Relaxed structures: Li2NbBiO6

Biaxial strain was applied to Li2NbBiO6 in the (0001) plane. Positive strain is tensile. The atoms and the rest of the lattice relaxed, so that the only stress is the imposed one.

Li2NbBiO6 (R3), relaxed in PBEsol (VASP):
{"group": "R3", "cell": {"a": 5.34, "c": 28.91}, "sites": [["Bi", "3a", 0, 0, 0.0715], ["Bi", "3a", 0, 0, 0.5687], ["Li", "3a", 0, 0, 0.1928], ["Li", "3a", 0, 0, 0.6737], ["Li", "3a", 0, 0, 0.8359], ["Li", "3a", 0, 0, 0.9182], ["Nb", "3a", 0, 0, 0.3168], ["Nb", "3a", 0, 0, 0.4302], ["O", "9b", 0.0124, 0.3711, 0.7861], ["O", "9b", 0.0315, 0.6674, 0.543], ["O", "9b", 0.0464, 0.3424, 0.2934], ["O", "9b", 0.0618, 0.6753, 0.0415]]}

Li2NbBiO6 (R3), +1.2% biaxial strain in the (0001) plane, relaxed in PBEsol (VASP):
{"group": "R3", "cell": {"a": 5.404, "c": 28.863}, "sites": [["Bi", "3a", 0, 0, 0.072], ["Bi", "3a", 0, 0, 0.5686], ["Li", "3a", 0, 0, 0.1944], ["Li", "3a", 0, 0, 0.6732], ["Li", "3a", 0, 0, 0.836], ["Li", "3a", 0, 0, 0.9178], ["Nb", "3a", 0, 0, 0.3168], ["Nb", "3a", 0, 0, 0.4298], ["O", "9b", 0.0104, 0.3746, 0.786], ["O", "9b", 0.0335, 0.671, 0.5431], ["O", "9b", 0.0528, 0.3412, 0.2933], ["O", "9b", 0.0672, 0.6819, 0.0415]]}

Li2NbBiO6 (R3), +2.4% biaxial strain in the (0001) plane, relaxed in PBEsol (VASP):
{"group": "R3", "cell": {"a": 5.468, "c": 28.843}, "sites": [["Bi", "3a", 0, 0, 0.4315], ["Bi", "3a", 0, 0, 0.9274], ["Li", "3a", 0, 0, 0.0825], ["Li", "3a", 0, 0, 0.1638], ["Li", "3a", 0, 0, 0.3277], ["Li", "3a", 0, 0, 0.8041], ["Nb", "3a", 0, 0, 0.5707], ["Nb", "3a", 0, 0, 0.6832], ["O", "9b", 0.0066, 0.3928, 0.0402], ["O", "9b", 0.0081, 0.7024, 0.1234], ["O", "9b", 0.0217, 0.7395, 0.6253], ["O", "9b", 0.0451, 0.3419, 0.5475]]}

Li2NbBiO6 (R3), +3.6% biaxial strain in the (0001) plane, relaxed in PBEsol (VASP):
{"group": "R3", "cell": {"a": 5.533, "c": 28.84}, "sites": [["Bi", "3a", 0, 0, 0.0731], ["Bi", "3a", 0, 0, 0.5683], ["Li", "3a", 0, 0, 0.1971], ["Li", "3a", 0, 0, 0.6714], ["Li", "3a", 0, 0, 0.8365], ["Li", "3a", 0, 0, 0.9172], ["Nb", "3a", 0, 0, 0.3169], ["Nb", "3a", 0, 0, 0.4289], ["O", "9b", 0.0068, 0.3825, 0.7858], ["O", "9b", 0.0382, 0.6784, 0.5434], ["O", "9b", 0.0663, 0.3387, 0.293], ["O", "9b", 0.0787, 0.6948, 0.0414]]}

Li2NbBiO6 (R3), +3.6% biaxial strain in the (0001) plane, other dimensions held, relaxed in PBEsol (VASP):
{"group": "R3", "cell": {"a": 5.533, "c": 28.902}, "sites": [["Bi", "3a", 0, 0, 0.073], ["Bi", "3a", 0, 0, 0.5684], ["Li", "3a", 0, 0, 0.1974], ["Li", "3a", 0, 0, 0.6712], ["Li", "3a", 0, 0, 0.8367], ["Li", "3a", 0, 0, 0.9172], ["Nb", "3a", 0, 0, 0.3169], ["Nb", "3a", 0, 0, 0.4287], ["O", "9b", 0.0067, 0.3828, 0.7857], ["O", "9b", 0.0383, 0.6785, 0.5435], ["O", "9b", 0.0667, 0.3386, 0.293], ["O", "9b", 0.0789, 0.6951, 0.0413]]}
